Relaxed structures: CSe2

The crystal structure of CSe2 at 3 GPa was changed from P42/mnm to Pbcn, Cmce, Pa-3 or P41212. The composition was held, and the atoms and the lattice relaxed at 3 GPa within each structure's symmetry.

CSe2 (P42/mnm), at 3 GPa, started as P42/mnm, relaxed in rVV10 (Quantum ESPRESSO):
{"group": "P4_2/mnm", "cell": {"a": 5.052, "c": 5.62}, "sites": [["C", "2b", 0, 0, 0.5], ["Se", "4g", 0.239, 0.239, 0.5]]}

CSe2 (Pbcn), at 3 GPa, relaxed in HSE06+D3 (VASP):
{"group": "Pbcn", "cell": {"a": 5.717, "b": 7.411, "c": 6.896}, "sites": [["C", "4c", 0, 0.367, 0.75], ["Se", "8d", 0.2477, 0.362, 0.8818]]}

CSe2 (Pbcn), at 3 GPa, relaxed in rVV10 (Quantum ESPRESSO):
{"group": "Pbcn", "cell": {"a": 5.693, "b": 7.306, "c": 6.788}, "sites": [["C", "4c", 0, 0.371, 0.75], ["Se", "8d", 0.2478, 0.1369, 0.3872]]}

CSe2 (Pbcn), at 3 GPa, relaxed in r2SCAN+D3(BJ) (our DFT code):
{"group": "Pbcn", "cell": {"a": 5.711, "b": 7.335, "c": 6.773}, "sites": [["C", "4c", 0, 0.3698, 0.75], ["Se", "8d", 0.2483, 0.3637, 0.8849]]}

CSe2 (Cmce), at 3 GPa, relaxed in HSE06+D3 (VASP):
{"group": "Cmce", "cell": {"a": 6.039, "b": 5.399, "c": 8.845}, "sites": [["C", "4a", 0, 0, 0], ["Se", "8f", 0, 0.2258, 0.8684]]}

CSe2 (Pa-3), at 3 GPa, relaxed in HSE06+D3 (VASP):
{"group": "Pa-3", "cell": {"a": 6.683}, "sites": [["C", "4a", 0, 0, 0], ["Se", "8c", 0.1454, 0.1454, 0.1454]]}

CSe2 (Pa-3), at 3 GPa, relaxed in rVV10 (Quantum ESPRESSO):
{"group": "Pa-3", "cell": {"a": 6.618}, "sites": [["C", "4a", 0, 0, 0], ["Se", "8c", 0.1493, 0.1493, 0.1493]]}

CSe2 (Pa-3), at 3 GPa, relaxed in r2SCAN+D3(BJ) (our DFT code):
{"group": "Pa-3", "cell": {"a": 6.628}, "sites": [["C", "4a", 0, 0, 0], ["Se", "8c", 0.1469, 0.1469, 0.1469]]}

CSe2 (P42/mnm), at 3 GPa, started as P41212, relaxed in HSE06+D3 (VASP):
{"group": "P4_2/mnm", "cell": {"a": 6.144, "c": 3.998}, "sites": [["C", "2b", 0, 0, 0.5], ["Se", "4g", 0.1936, 0.1936, 0.5]]}

CSe2 (P42/mnm), at 3 GPa, started as P41212, relaxed in rVV10 (Quantum ESPRESSO):
{"group": "P4_2/mnm", "cell": {"a": 6.088, "c": 3.942}, "sites": [["C", "2b", 0, 0, 0.5], ["Se", "4g", 0.1987, 0.1987, 0.5]]}

CSe2 (P42/mnm), at 3 GPa, started as P41212, relaxed in r2SCAN+D3(BJ) (our DFT code):
{"group": "P4_2/mnm", "cell": {"a": 6.117, "c": 3.928}, "sites": [["C", "2b", 0, 0, 0.5], ["Se", "4g", 0.1949, 0.1949, 0.5]]}
